Relaxed structures: Cs2TiCl4Br2

In Cs2TiCl4Br2, every Cs atom was replaced by K or Rb. Each began in the structure of Cs2TiCl4Br2, and the atoms and the lattice relaxed within its symmetry.

Rb2TiCl4Br2 (Imm2), held on the lattice of Cs2TiCl4Br2, relaxed in PBEsol (Quantum ESPRESSO):
{"group": "Imm2", "cell": {"a": 7.315, "b": 10.415, "c": 7.28}, "sites": [["Br", "4c", 0.2412, 0, 0.7597], ["Cl", "4c", 0.2282, 0, 0.2314], ["Cl", "4d", 0, 0.2242, 0.0032], ["Rb", "4d", 0, 0.2501, 0.5013], ["Ti", "2a", 0, 0, 0.0089]]}
